Relaxed structures: BeF2

In BeF2, every Be atom was replaced by Mg, Zn or Cd. Each began in the structure of BeF2, and the atoms and the lattice relaxed within its symmetry.

MgF2 (P3121), relaxed in PBEsol (Quantum ESPRESSO):
{"group": "P3_121", "cell": {"a": 5.908, "c": 6.506}, "sites": [["F", "6c", 0.1959, 0.7618, 0.4842], ["Mg", "3a", 0, 0.4878, "2/3"]]}

ZnF2 (P3121), relaxed in PBEsol (Quantum ESPRESSO) (doubtful):
{"group": "P3_121", "cell": {"a": 5.007, "c": 6.022}, "sites": [["F", "6c", 0.0233, 0.6558, 0.4146], ["Zn", "3a", 0, 0.4098, "2/3"]]}

CdF2 (P3121), unstable to distortion according to a learned potential, relaxed in PBEsol (Quantum ESPRESSO):
{"group": "P3_121", "cell": {"a": 5.268, "c": 4.881}, "sites": [["Cd", "3a", 0, 0.3347, "2/3"], ["F", "6c", 0.1039, 0.7252, 0.9218]]}
